Computed properties of Zr2TiOs3 (P-3m1)

This crystal was derived from TiOs (Pm-3m) by replacing 66.7% of the Ti by Zr in an ordered pattern.

We optimised the atoms and lattice with plane-wave PBEsol in VASP, keeping the symmetry. For comparison we relaxed it with the machine-learned potential PET-OMAD-S.

Computing times, on virtual CPUs of a shared Intel Xeon server
Method | k-points | One run
PBEsol (VASP) | 10×10×7 | 1.9 min on 1 CPU
PET-OMAD-S | n/a | under 1 s on 1 CPU
One run is the wall time to compute the 6-atom cell from scratch, at fixed geometry with those k-points, plus any analysis of its bands, orbitals and charges, which differs between methods.

The density of states is a broadened average over interpolated bands, and can be 20% or more from the value at the Fermi level itself.

The crystal is trigonal (P-3m1). Its primitive cell in POSCAR format:
Zr2TiOs3
1.0
0 -3.1871 -3.1871
-3.1871 0 -3.1871
3.1991 3.1991 -3.1991
Zr Ti Os
2 1 3
Direct
0.6667 0.6667 0.1706
0.3333 0.3333 0.8294
0 0 0.5
0 0 0
0.3333 0.3333 0.3394
0.6667 0.6667 0.6606

At 0 K, PBEsol in the program ABINIT finds no imaginary vibration at the zone centre. Its PBEsol energy of mixing from TiOs and ZrOs in the Pm-3m structure is +51 meV/atom.

Property | PBEsol | PET-OMAD-S
Formation energy (eV/atom) | −0.556 | −0.522
Volume per atom (Å³) | 16.25 | 16.25
Bulk modulus (GPa) | n/a | 214
Density of states within 0.4 eV of E_F (states/eV per atom) | 0.25 | n/a
Shear modulus (GPa) | n/a | 96
Debye temperature from elasticity (K) | n/a | 349

It has no band gap in PBEsol, and the states at the Fermi level are mainly Os d, Ti d and Zr d.